Relaxed structures: ScMn6Ge6

In ScMn6Ge6, one Ge atom in 18 (site 3 of 3) was replaced by Si, As or Sb. All runs used one cell of 39 atoms, in which the atoms and the lattice relaxed.

ScMn6Ge6 (P6/mmm), spin-polarized, relaxed in r2SCAN:
{"group": "P6/mmm", "cell": {"a": 5.105, "c": 8.121}, "sites": [["Ge", "2c", "1/3", "2/3", 0], ["Ge", "2d", "1/3", "2/3", 0.5], ["Ge", "2e", 0, 0, 0.3383], ["Mn", "6i", 0, 0.5, 0.2503], ["Sc", "1a", 0, 0, 0]]}

ScMn6Ge6 (started in P6/mmm), spin-polarized, relaxed in PBEsol:
{"group": "P-31m", "cell": {"a": 5.048, "c": 7.979}, "sites": [["Ge", "2c", "1/3", "2/3", 0], ["Ge", "2d", "1/3", "2/3", 0.5], ["Ge", "2e", 0, 0, 0.339], ["Mn", "6k", 0, 0.4998, 0.7509], ["Sc", "1a", 0, 0, 0]]}

Si substituting for Ge (site 3 of 3) in ScMn6Ge6 (P6/mmm), 1 in 18, spin-polarized, relaxed in r2SCAN:
{"group": "R3m", "cell": {"a": 8.827, "c": 24.346}, "sites": [["Ge", "3a", 0, 0, 0.219], ["Ge", "3a", 0, 0, 0.4457], ["Ge", "3a", 0, 0, 0.5538], ["Ge", "3a", 0, 0, 0.7795], ["Ge", "3a", 0, 0, 0.8873], ["Ge", "18c", 0.0002, 0.3335, 0.6668], ["Ge", "18c", 0.0012, 0.3344, 0.8333], ["Mn", "9b", 0, 0.5, 0.5834], ["Mn", "9b", 0, 0.5, 0.0836], ["Mn", "9b", 0.0032, 0.5016, 0.7503], ["Mn", "9b", 0.1667, 0.3333, 0.5831], ["Mn", "9b", 0.1667, 0.3334, 0.25], ["Mn", "9b", 0.1683, 0.3365, 0.7503], ["Sc", "3a", 0, 0, 0.0006], ["Sc", "3a", 0, 0, 0.3324], ["Sc", "3a", 0, 0, 0.6667], ["Si", "3a", 0, 0, 0.1126]]}

Si substituting for Ge (site 3 of 3) in ScMn6Ge6 (P6/mmm), 1 in 18, spin-polarized, relaxed in PBEsol:
{"group": "R3m", "cell": {"a": 8.729, "c": 23.92}, "sites": [["Ge", "3a", 0, 0, 0.1129], ["Ge", "3a", 0, 0, 0.2203], ["Ge", "3a", 0, 0, 0.4466], ["Ge", "3a", 0, 0, 0.554], ["Ge", "3a", 0, 0, 0.7814], ["Ge", "18c", 0, 0.3323, 0.8333], ["Ge", "18c", 0, 0.3334, 0.9999], ["Mn", "9b", 0.0001, 0.5001, 0.0829], ["Mn", "9b", 0.0003, 0.5001, 0.4162], ["Mn", "9b", 0.0032, 0.5016, 0.5834], ["Mn", "9b", 0.1667, 0.3334, 0.0831], ["Mn", "9b", 0.1667, 0.3334, 0.2501], ["Mn", "9b", 0.1684, 0.3368, 0.5835], ["Sc", "3a", 0, 0, 0.3334], ["Sc", "3a", 0, 0, 0.6676], ["Sc", "3a", 0, 0, 0.9996], ["Si", "3a", 0, 0, 0.8872]]}

As substituting for Ge (site 3 of 3) in ScMn6Ge6 (P6/mmm), 1 in 18, spin-polarized, relaxed in r2SCAN:
{"group": "R3m", "cell": {"a": 8.838, "c": 24.402}, "sites": [["As", "3a", 0, 0, 0.8898], ["Ge", "3a", 0, 0, 0.1126], ["Ge", "3a", 0, 0, 0.2206], ["Ge", "3a", 0, 0, 0.4459], ["Ge", "3a", 0, 0, 0.5535], ["Ge", "3a", 0, 0, 0.7778], ["Ge", "18c", 0.0008, 0.3337, 0.6668], ["Ge", "18c", 0.0023, 0.3333, 0.1665], ["Mn", "9b", 0.0002, 0.5001, 0.2496], ["Mn", "9b", 0.0009, 0.5005, 0.4172], ["Mn", "9b", 0.1667, 0.3334, 0.2501], ["Mn", "9b", 0.1667, 0.3335, 0.9163], ["Mn", "9b", 0.1669, 0.3338, 0.0833], ["Mn", "9b", 0.1669, 0.3339, 0.417], ["Sc", "3a", 0, 0, 0.0006], ["Sc", "3a", 0, 0, 0.3333], ["Sc", "3a", 0, 0, 0.6655]]}

As substituting for Ge (site 3 of 3) in ScMn6Ge6 (P6/mmm), 1 in 18, spin-polarized, relaxed in PBEsol:
{"group": "R3m", "cell": {"a": 8.739, "c": 23.957}, "sites": [["As", "3a", 0, 0, 0.1115], ["Ge", "3a", 0, 0, 0.2213], ["Ge", "3a", 0, 0, 0.4468], ["Ge", "3a", 0, 0, 0.5537], ["Ge", "3a", 0, 0, 0.7796], ["Ge", "3a", 0, 0, 0.8866], ["Ge", "18c", 0.0003, 0.3334, 0.9999], ["Ge", "18c", 0.002, 0.3334, 0.5002], ["Mn", "9b", 0.0001, 0.5, 0.0828], ["Mn", "9b", 0.0008, 0.5004, 0.75], ["Mn", "9b", 0.0008, 0.5004, 0.9167], ["Mn", "9b", 0.1667, 0.3333, 0.5838], ["Mn", "9b", 0.167, 0.3339, 0.7499], ["Mn", "9b", 0.1672, 0.3343, 0.9166], ["Sc", "3a", 0, 0, 0.3344], ["Sc", "3a", 0, 0, 0.6666], ["Sc", "3a", 0, 0, 0.9993]]}

Sb substituting for Ge (site 3 of 3) in ScMn6Ge6 (P6/mmm), 1 in 18, spin-polarized, relaxed in r2SCAN:
{"group": "R3m", "cell": {"a": 8.869, "c": 24.464}, "sites": [["Ge", "3a", 0, 0, 0.2252], ["Ge", "3a", 0, 0, 0.4471], ["Ge", "3a", 0, 0, 0.5544], ["Ge", "3a", 0, 0, 0.7792], ["Ge", "3a", 0, 0, 0.8861], ["Ge", "18c", 0.0002, 0.3371, 0.1667], ["Ge", "18c", 0.0003, 0.3336, 0.9998], ["Mn", "9b", 0, 0.5, 0.0831], ["Mn", "9b", 0.0001, 0.5, 0.2502], ["Mn", "9b", 0.0003, 0.5001, 0.5828], ["Mn", "9b", 0.0048, 0.5024, 0.4166], ["Mn", "9b", 0.1668, 0.3336, 0.2497], ["Mn", "9b", 0.1691, 0.3382, 0.0833], ["Sb", "3a", 0, 0, 0.1133], ["Sc", "3a", 0, 0, 0.3357], ["Sc", "3a", 0, 0, 0.6668], ["Sc", "3a", 0, 0, 0.9965]]}

Sb substituting for Ge (site 3 of 3) in ScMn6Ge6 (P6/mmm), 1 in 18, spin-polarized, relaxed in PBEsol:
{"group": "R3m", "cell": {"a": 8.774, "c": 24.028}, "sites": [["Ge", "3a", 0, 0, 0.1146], ["Ge", "3a", 0, 0, 0.2207], ["Ge", "3a", 0, 0, 0.4459], ["Ge", "3a", 0, 0, 0.5524], ["Ge", "3a", 0, 0, 0.7749], ["Ge", "18c", 0.0001, 0.3335, 0.3335], ["Ge", "18c", 0.0031, 0.3335, 0.1666], ["Mn", "9b", 0.0001, 0.5001, 0.0832], ["Mn", "9b", 0.0003, 0.5002, 0.7495], ["Mn", "9b", 0.005, 0.5025, 0.2504], ["Mn", "9b", 0.1667, 0.3335, 0.2506], ["Mn", "9b", 0.1668, 0.3337, 0.75], ["Mn", "9b", 0.1691, 0.3383, 0.9172], ["Sb", "3a", 0, 0, 0.8865], ["Sc", "3a", 0, 0, 0.004], ["Sc", "3a", 0, 0, 0.3334], ["Sc", "3a", 0, 0, 0.664]]}
